Relaxed structures: SbTaCl8

Hydrostatic pressure was applied to SbTaCl8. The atoms and the lattice relaxed at each pressure.

SbTaCl8 (Cmmm), unstable to distortion according to a learned potential, relaxed in PBE+D3(BJ) (VASP):
{"group": "Cmmm", "cell": {"a": 7.276, "b": 9.964, "c": 7.474}, "sites": [["Cl", "4i", 0, 0.2523, 0], ["Cl", "4j", 0, 0.2316, 0.5], ["Cl", "8o", 0.2335, 0, 0.2747], ["Sb", "2b", 0, 0.5, 0], ["Ta", "2d", 0, 0, 0.5]]}

SbTaCl8 (Cmmm), at 0.5 GPa, relaxed in PBE+D3(BJ) (VASP):
{"group": "Cmmm", "cell": {"a": 7.227, "b": 9.737, "c": 7.459}, "sites": [["Cl", "4i", 0, 0.2465, 0], ["Cl", "4j", 0, 0.2368, 0.5], ["Cl", "8o", 0.2348, 0, 0.2748], ["Sb", "2b", 0, 0.5, 0], ["Ta", "2d", 0, 0, 0.5]]}

SbTaCl8 (Cmmm), at 1 GPa, relaxed in PBE+D3(BJ) (VASP):
{"group": "Cmmm", "cell": {"a": 7.185, "b": 9.568, "c": 7.445}, "sites": [["Cl", "4i", 0, 0.2579, 0], ["Cl", "4j", 0, 0.2593, 0.5], ["Cl", "8o", 0.2359, 0.5, 0.2748], ["Sb", "2a", 0, 0, 0], ["Ta", "2c", 0, 0.5, 0.5]]}

SbTaCl8 (Cmmm), at 1.5 GPa, relaxed in PBE+D3(BJ) (VASP):
{"group": "Cmmm", "cell": {"a": 7.147, "b": 9.434, "c": 7.432}, "sites": [["Cl", "4i", 0, 0.2615, 0], ["Cl", "4j", 0, 0.2561, 0.5], ["Cl", "8o", 0.2369, 0.5, 0.2747], ["Sb", "2a", 0, 0, 0], ["Ta", "2c", 0, 0.5, 0.5]]}

SbTaCl8 (Cmmm), at 2 GPa, relaxed in PBE+D3(BJ) (VASP):
{"group": "Cmmm", "cell": {"a": 7.114, "b": 9.32, "c": 7.42}, "sites": [["Cl", "4i", 0, 0.2646, 0], ["Cl", "4j", 0, 0.2533, 0.5], ["Cl", "8o", 0.2377, 0.5, 0.2747], ["Sb", "2a", 0, 0, 0], ["Ta", "2c", 0, 0.5, 0.5]]}
